Crystal record: Sc5Au4In (P4/mmm)

The starting structure is a calculated one from the Alexandria database (agm003645945).

The geometry is from r2SCAN (our DFT code, 500 eV cutoff) under symmetry constraints. Single-point runs followed with the hybrid HSE06 (our DFT code). Values from PBEsol (our DFT code) and the machine-learned potential PET-MAD-S 1.6 follow a separate relaxation.

Computing times, on virtual CPUs of a shared AMD EPYC server
Method | k-points | One run
r2SCAN (our DFT code) | 10×10×2 | 61 s on 1 CPU
r2SCAN (GPAW) | 10×10×2 | not given
PBEsol (our DFT code) | 10×10×2 | 39 s on 1 CPU
HSE06 (our DFT code) | 10×10×2 | 50 s on 8 CPUs
HISS (our DFT code) | 10×10×2 | 58 s on 8 CPUs
PET-MAD-S 1.6 | n/a | under 1 s on 1 CPU
One run is the wall time to compute the 10-atom cell from scratch, at fixed geometry with those k-points, plus any analysis of its bands, orbitals and charges, which differs between methods.

HSE06 tends to make a metal's bands too wide and its moments too large, so a GGA is often nearer to measurement. The density of states is a broadened average over interpolated bands, and can be 20% or more from the value at the Fermi level itself.

Property | r2SCAN | HSE06 | PBEsol | PET-MAD-S 1.6
Formation energy (eV/atom) | −0.811 | n/a | −0.762 | −0.784
Volume per atom (Å³) | 20.00 | n/a | 19.47 | 20.11
Bulk modulus (GPa) | n/a | n/a | 104 | 91
Density of states at E_F (states/eV per atom) | 0.65 | 0.46 | 0.79 | n/a
Highest phonon at Γ (cm⁻¹) | n/a | n/a | 255 | 240

It has no band gap in r2SCAN, and the states at the Fermi level are mainly Sc d. It has none in HSE06 or HISS either.

At 0 K, PBEsol finds no imaginary vibration at the zone centre, though PET-MAD-S 1.6 finds a vibration that is very soft or unstable.

{"space_group": "P4/mmm (No. 123)", "abc_angstrom": [3.386, 3.386, 17.45], "angles": [90, 90, 90], "sites": [["Sc", "1a", 0, 0, 0], ["Sc", "2g", 0, 0, 0.1934], ["Sc", "2g", 0, 0, 0.3869], ["In", "1d", 0.5, 0.5, 0.5], ["Au", "2h", 0.5, 0.5, 0.0961], ["Au", "2h", 0.5, 0.5, 0.2925]]}